Crystal record: Li2NiF4 (Imma)

The starting structure is Materials Project mp-35759.

Method
VASP relaxed the atoms and the lattice in PBE+U, with PBE PAW potentials (Li_sv, F, Ni_pv), a 520 eV cutoff, Gaussian smearing of 0.05 eV, U = 6.2 eV on Ni d and 5×5×5 k-points along the computed cell's own vectors. r2SCAN was run once at that geometry, with no U, from the same starting spins. The spins are collinear and spin–orbit coupling is left out, so no moment has an orbital part. An atom's moment is the part within a sphere round it, so the atoms' moments needn't add up to the cell's. In a test, such moments on V to Ni lay typically 0.2 to 0.4 μB from measured ordered moments. In a test, a search of spin orders like the one below ended with antiparallel spins for three in four known antiferromagnets, and with parallel ones for seven in eight ferromagnets.

Computing times, on virtual CPUs of a shared server
Method | k-points | Work | Runs | Total CPU time
PBE+U (VASP) | 5×5×5 | 1 cell of 14 atoms, relaxed | 5 | 4.2 h
r2SCAN (VASP) | 5×5×5 | 1 cell of 14 atoms, fixed geometry | 1 | 44 min
A total includes any relaxation, mostly from another method's geometry, and further runs for band edges, spin states, other properties or references, whose cells and meshes can differ.

The PBE+U formation energy is against the pure elements, each relaxed by the same method but with no U on Ni. It includes the fitted corrections of Wang et al. (2021) that the Materials Project uses: −0.462 eV for each F and −2.541 eV for each Ni. In a test on known compounds, such values lay typically 0.05 eV per atom from measured enthalpies, and over 0.18 in one case of ten. It doesn't show whether the crystal is stable against other compounds.

Results
Net spin moment of the 14-atom cell: PBE+U gives 4.00 μB, r2SCAN gives 4.00 μB
Formation energy: PBE+U gives −2.841 eV/atom
Volume: PBE+U gives 10.50 Å³ per atom

In PBE+U the state given has parallel spins, and a gap at the computed k-points. Its spins started with sizes of 3 μB on Ni. The crystal was first relaxed from a start with parallel spins, and two other patterns of signs were then tried at that geometry. The first state is the one given. The nearest other had antiparallel spins that cancel, and lay within 1 meV per atom of Ni of it, above or below. So small a difference leaves the true order open. The relaxation kept the symmetry of the atoms and their starting spins. Any distortions of under 0.02 Å were then averaged out.

Structure
The crystal is orthorhombic (Imma). Its 14-atom cell in JSON:
{"lattice_angstrom": [[-2.924, 3.0032, 4.1854], [2.924, -3.0032, 4.1854], [2.924, 3.0032, -4.1854]], "species": ["Li", "Li", "Li", "Li", "F", "F", "F", "F", "F", "F", "F", "F", "Ni", "Ni"], "fractional": [[0.1134, 0.3634, 0.75], [0.5, 0.5, 0.5], [0.5, 0.0, 0.0], [0.8866, 0.6366, 0.25], [0.2525, 0.2386, 0.4861], [0.2525, 0.7664, 0.0139], [0.7225, 0.2382, 0.4843], [0.2539, 0.2382, 0.0157], [0.7461, 0.7618, 0.9843], [0.7475, 0.2336, 0.9861], [0.2775, 0.7618, 0.5157], [0.7475, 0.7614, 0.5139], [0.0, 0.0, 0.0], [0.5, 0.0, 0.5]]}

Spin moments in μB, in the same order of atoms:
PBE+U: 0.00 0.00 0.00 0.00 0.05 0.05 0.03 0.03 0.03 0.05 0.03 0.05 1.83 1.83
r2SCAN: 0.00 0.00 0.00 0.00 0.07 0.07 0.04 0.04 0.04 0.07 0.04 0.07 1.76 1.76